Relaxed structures: In2Ge2O7

In In2Ge2O7, one Ge atom in 6 was replaced by Li, Ni or Cu. All runs used one cell of 33 atoms, in which the atoms and the lattice relaxed.

Li substituting for Ge in In2Ge2O7 (C2/m), 1 in 6, spin-polarized, relaxed in HSE06:
33
Lattice="5.5119 0 4.9431 4.3395 -4.4329 -4.9514 4.3395 4.4329 -4.9514" pbc="T T T"
Li 9.987 0 -7.922
O 8.319 0 -7.009
Ge 6.507 0 -6.943
O 6.301 -1.492 -6.079
O 10.495 0 -6.139
O 6.301 1.492 -6.079
In 7.587 -2.753 -4.933
In 7.587 2.753 -4.933
O 5.618 -3.052 -4.129
O 5.618 3.052 -4.129
O 8.921 -1.442 -3.865
O 8.921 1.442 -3.865
O 4.688 0 -3.644
O 11.414 0 -3.629
Ge 8.622 0 -2.908
O 7.029 0 -2.288
Ge 5.297 0 -1.972
O 3.144 0 -1.479
O 9.597 0 -1.429
O 8.425 -2.985 -1.112
O 8.425 2.985 -1.112
O 5.176 -1.481 -1.003
O 5.176 1.481 -1.003
In 9.833 -1.714 -0.092
In 9.833 1.714 -0.092
In 6.53 -2.719 0.055
In 6.53 2.719 0.055
O 7.921 -1.447 0.987
O 7.921 1.447 0.987
O 3.636 0 1.353
Ge 7.736 0 1.96
O 6.129 0 2.593
Ge 4.437 0 2.907

Li substituting for Ge in In2Ge2O7 (C2/m), 1 in 6, spin-polarized, relaxed in PBEsol:
33
Lattice="5.4718 0 4.9665 4.2768 -4.48 -4.9397 4.2768 4.48 -4.9397" pbc="T T T"
Li 10.058 0 -7.903
O 8.366 0 -7.174
Ge 6.604 0 -6.925
O 10.287 0 -6.072
O 6.238 -1.465 -6.017
O 6.238 1.465 -6.017
In 7.514 -2.759 -4.885
In 7.514 2.759 -4.885
O 5.534 -3.02 -4.075
O 5.534 3.02 -4.075
O 8.843 -1.484 -3.781
O 8.843 1.484 -3.781
O 4.358 0 -3.567
O 11.299 0 -3.529
Ge 8.48 0 -2.887
O 6.761 0 -2.721
Ge 5.17 0 -1.932
O 3.11 0 -1.39
O 9.292 0 -1.316
O 8.34 -3.011 -1.102
O 8.34 3.011 -1.102
O 5.153 -1.498 -0.971
O 5.153 1.498 -0.971
In 9.707 -1.721 -0.076
In 9.707 1.721 -0.076
In 6.464 -2.808 0.08
In 6.464 2.808 0.08
O 7.809 -1.514 1.026
O 7.809 1.514 1.026
O 3.563 0 1.383
Ge 7.766 0 1.955
O 6.14 0 2.66
Ge 4.434 0 2.923

Li substituting for Ge in In2Ge2O7 (C2/m), 1 in 6, spin-polarized, relaxed in r2SCAN:
33
Lattice="5.5217 0 4.936 4.3388 -4.4336 -4.9349 4.3388 4.4336 -4.9349" pbc="T T T"
Li 9.987 0 -7.894
O 8.345 0 -6.972
Ge 6.537 0 -6.934
O 6.305 -1.502 -6.083
O 10.493 0 -6.123
O 6.305 1.502 -6.083
In 7.589 -2.744 -4.917
In 7.589 2.744 -4.917
O 5.621 -3.019 -4.086
O 5.621 3.019 -4.086
O 8.927 -1.446 -3.834
O 8.927 1.446 -3.834
O 4.719 0 -3.65
O 11.451 0 -3.626
Ge 8.621 0 -2.884
O 7.041 0 -2.228
Ge 5.296 0 -1.967
O 3.145 0 -1.474
O 9.612 0 -1.416
O 8.42 -2.973 -1.113
O 8.42 2.973 -1.113
O 5.17 -1.492 -1.011
O 5.17 1.492 -1.011
In 9.837 -1.71 -0.086
In 9.837 1.71 -0.086
In 6.531 -2.724 0.05
In 6.531 2.724 0.05
O 7.919 -1.446 0.997
O 7.919 1.446 0.997
O 3.649 0 1.336
Ge 7.721 0 1.971
O 6.133 0 2.654
Ge 4.425 0 2.902

Li substituting for Ge in In2Ge2O7 (C2/m), 1 in 6, spin-polarized, relaxed in r2SCAN+rVV10:
33
Lattice="5.5176 0 4.9333 4.319 -4.4051 -4.9137 4.319 4.4051 -4.9137" pbc="T T T"
Li 9.892 0 -7.834
Ge 6.476 0 -6.906
O 8.289 0 -6.873
O 6.263 -1.519 -6.077
O 10.458 0 -6.097
O 6.263 1.519 -6.077
In 7.558 -2.72 -4.895
In 7.558 2.72 -4.895
O 5.6 -3.013 -4.056
O 5.6 3.013 -4.056
O 8.895 -1.442 -3.8
O 8.895 1.442 -3.8
O 4.756 0 -3.658
O 11.436 0 -3.617
Ge 8.592 0 -2.848
O 7.039 0 -2.13
Ge 5.277 0 -1.96
O 3.156 0 -1.479
O 9.623 0 -1.407
O 8.387 -2.941 -1.111
O 8.387 2.941 -1.111
O 5.147 -1.502 -1.02
O 5.147 1.502 -1.02
In 9.814 -1.712 -0.069
In 9.814 1.712 -0.069
In 6.513 -2.699 0.054
In 6.513 2.699 0.054
O 7.905 -1.437 1.012
O 7.905 1.437 1.012
O 3.685 0 1.311
Ge 7.695 0 1.99
O 6.134 0 2.72
Ge 4.414 0 2.894

Cu substituting for Ge in In2Ge2O7 (C2/m), 1 in 6, spin-polarized, relaxed in HSE06:
33
Lattice="5.5277 0 4.9642 4.2507 -4.4762 -4.8544 4.2507 4.4762 -4.8544" pbc="T T T"
Cu 9.939 0 -7.725
Ge 6.607 0 -6.872
O 8.347 0 -6.943
O 10.733 0 -6.013
O 6.214 -1.431 -5.925
O 6.214 1.431 -5.925
In 7.488 -2.724 -4.884
In 7.488 2.724 -4.884
O 5.58 -2.923 -3.902
O 5.58 2.923 -3.902
O 8.866 -1.457 -3.775
O 8.866 1.457 -3.775
O 4.561 0 -3.506
O 11.282 0 -3.429
Ge 8.638 0 -2.817
O 6.98 0 -2.41
Ge 5.338 0 -1.936
O 2.781 0 -1.322
O 9.41 0 -1.249
O 8.46 -2.937 -0.927
O 5.14 -1.438 -0.941
O 5.14 1.438 -0.941
O 8.46 2.937 -0.927
In 6.523 -2.735 0.133
In 9.765 -1.653 0.081
In 9.765 1.653 0.081
In 6.523 2.735 0.133
O 7.825 -1.446 1.149
O 7.825 1.446 1.149
O 3.257 0 1.479
Ge 7.478 0 2.089
O 5.747 0 2.235
Ge 4.188 0 3.077

Cu substituting for Ge in In2Ge2O7 (C2/m), 1 in 6, spin-polarized, relaxed in PBEsol:
33
Lattice="5.5296 0 4.994 4.217 -4.4923 -4.8441 4.217 4.4923 -4.8441" pbc="T T T"
Cu 9.871 0 -7.723
Ge 6.546 0 -6.86
O 8.303 0 -6.861
O 10.707 0 -5.982
O 6.153 -1.449 -5.918
O 6.153 1.449 -5.918
In 7.447 -2.72 -4.84
In 7.447 2.72 -4.84
O 5.56 -2.882 -3.811
O 5.56 2.882 -3.811
O 8.85 -1.486 -3.732
O 8.85 1.486 -3.732
O 4.413 0 -3.449
O 11.197 0 -3.382
Ge 8.615 0 -2.793
O 6.89 0 -2.646
Ge 5.32 0 -1.93
O 2.728 0 -1.26
O 9.294 0 -1.171
O 8.45 -2.929 -0.91
O 5.139 -1.45 -0.933
O 5.139 1.45 -0.933
O 8.45 2.929 -0.91
In 6.517 -2.742 0.149
In 9.745 -1.664 0.143
In 9.745 1.664 0.143
In 6.517 2.742 0.149
O 7.815 -1.486 1.21
O 7.815 1.486 1.21
O 3.264 0 1.462
Ge 7.498 0 2.129
O 5.736 0 2.197
Ge 4.193 0 3.091

Cu substituting for Ge in In2Ge2O7 (C2/m), 1 in 6, spin-polarized, relaxed in r2SCAN:
33
Lattice="5.549 0 4.9733 4.2478 -4.4698 -4.8417 4.2478 4.4698 -4.8417" pbc="T T T"
Cu 9.938 0 -7.703
Ge 6.607 0 -6.862
O 8.356 0 -6.87
O 10.755 0 -5.985
O 6.206 -1.435 -5.922
O 6.206 1.435 -5.922
In 7.487 -2.711 -4.852
In 7.487 2.711 -4.852
O 5.578 -2.904 -3.858
O 5.578 2.904 -3.858
O 8.885 -1.462 -3.743
O 8.885 1.462 -3.743
O 4.54 0 -3.486
O 11.313 0 -3.414
Ge 8.652 0 -2.79
O 6.974 0 -2.455
Ge 5.345 0 -1.93
O 2.755 0 -1.294
O 9.406 0 -1.214
O 8.479 -2.919 -0.928
O 5.147 -1.44 -0.937
O 5.147 1.44 -0.937
O 8.479 2.919 -0.928
In 6.539 -2.723 0.142
In 9.789 -1.657 0.111
In 9.789 1.657 0.111
In 6.539 2.723 0.142
O 7.848 -1.452 1.179
O 7.848 1.452 1.179
O 3.277 0 1.469
Ge 7.496 0 2.113
O 5.755 0 2.214
Ge 4.201 0 3.077

Cu substituting for Ge in In2Ge2O7 (C2/m), 1 in 6, spin-polarized, relaxed in r2SCAN+rVV10:
33
Lattice="5.5494 0 4.9698 4.2286 -4.4448 -4.8166 4.2286 4.4448 -4.8166" pbc="T T T"
Cu 9.907 0 -7.642
Ge 6.584 0 -6.827
O 8.33 0 -6.801
O 6.169 -1.432 -5.889
O 10.726 0 -5.934
O 6.169 1.432 -5.889
In 7.466 -2.687 -4.813
In 7.466 2.687 -4.813
O 5.559 -2.878 -3.808
O 5.559 2.878 -3.808
O 8.874 -1.469 -3.701
O 8.874 1.469 -3.701
O 4.472 0 -3.45
O 11.286 0 -3.376
Ge 8.626 0 -2.764
O 6.921 0 -2.581
Ge 5.337 0 -1.928
O 2.732 0 -1.257
O 9.328 0 -1.17
O 8.465 -2.893 -0.921
O 5.149 -1.435 -0.931
O 5.149 1.435 -0.931
O 8.465 2.893 -0.921
In 9.771 -1.655 0.138
In 9.771 1.655 0.138
In 6.534 -2.701 0.158
In 6.534 2.701 0.158
O 7.843 -1.463 1.213
O 7.843 1.463 1.213
O 3.278 0 1.467
Ge 7.504 0 2.134
O 5.758 0 2.198
Ge 4.209 0 3.065
